Relaxed structures: MnFeCo2

In MnFeCo2, one Fe atom in 8 was replaced by Zn or Ru. All runs used one cell of 32 atoms, in which the atoms and the lattice relaxed.

MnFeCo2 (P4/mmm), spin-polarized, relaxed in r2SCAN:
{"group": "P4/mmm", "cell": {"a": 4.023, "c": 2.838}, "sites": [["Co", "2e", 0, 0.5, 0.5], ["Fe", "1c", 0.5, 0.5, 0], ["Mn", "1a", 0, 0, 0]]}

Zn substituting for Fe in MnFeCo2 (P4/mmm), 1 in 8, spin-polarized, relaxed in r2SCAN:
{"group": "I4/mmm", "cell": {"a": 8.049, "c": 11.371}, "sites": [["Co", "16n", 0, 0.2494, 0.1245], ["Co", "16n", 0, 0.2532, 0.3729], ["Fe", "2a", 0, 0, 0], ["Fe", "4c", 0, 0.5, 0], ["Fe", "4d", 0, 0.5, 0.25], ["Fe", "4e", 0, 0, 0.2515], ["Mn", "8f", 0.25, 0.25, 0.25], ["Mn", "8h", 0.2489, 0.2489, 0.5], ["Zn", "2b", 0, 0, 0.5]]}

Zn substituting for Fe in MnFeCo2 (P4/mmm), 1 in 8, spin-polarized, relaxed in PBEsol:
{"group": "I4/mmm", "cell": {"a": 7.95, "c": 11.235}, "sites": [["Co", "16n", 0, 0.249, 0.1243], ["Co", "16n", 0, 0.2545, 0.3722], ["Fe", "2a", 0, 0, 0], ["Fe", "4c", 0, 0.5, 0], ["Fe", "4d", 0, 0.5, 0.25], ["Fe", "4e", 0, 0, 0.2521], ["Mn", "8f", 0.25, 0.25, 0.25], ["Mn", "8h", 0.2476, 0.2476, 0.5], ["Zn", "2b", 0, 0, 0.5]]}

Ru substituting for Fe in MnFeCo2 (P4/mmm), 1 in 8, spin-polarized, relaxed in r2SCAN:
{"group": "I4/mmm", "cell": {"a": 8.078, "c": 11.409}, "sites": [["Co", "16n", 0, 0.2501, 0.1252], ["Co", "16n", 0, 0.2517, 0.3743], ["Fe", "2a", 0, 0, 0], ["Fe", "4c", 0, 0.5, 0], ["Fe", "4d", 0, 0.5, 0.25], ["Fe", "4e", 0, 0, 0.2478], ["Mn", "8f", 0.25, 0.25, 0.25], ["Mn", "8h", 0.2484, 0.2484, 0], ["Ru", "2b", 0, 0, 0.5]]}

Ru substituting for Fe in MnFeCo2 (P4/mmm), 1 in 8, spin-polarized, relaxed in PBEsol:
{"group": "I4/mmm", "cell": {"a": 7.986, "c": 11.274}, "sites": [["Co", "16n", 0, 0.2498, 0.1249], ["Co", "16n", 0, 0.2531, 0.3736], ["Fe", "2a", 0, 0, 0], ["Fe", "4c", 0, 0.5, 0], ["Fe", "4d", 0, 0.5, 0.25], ["Fe", "4e", 0, 0, 0.249], ["Mn", "8f", 0.25, 0.25, 0.25], ["Mn", "8h", 0.2494, 0.2494, 0], ["Ru", "2b", 0, 0, 0.5]]}
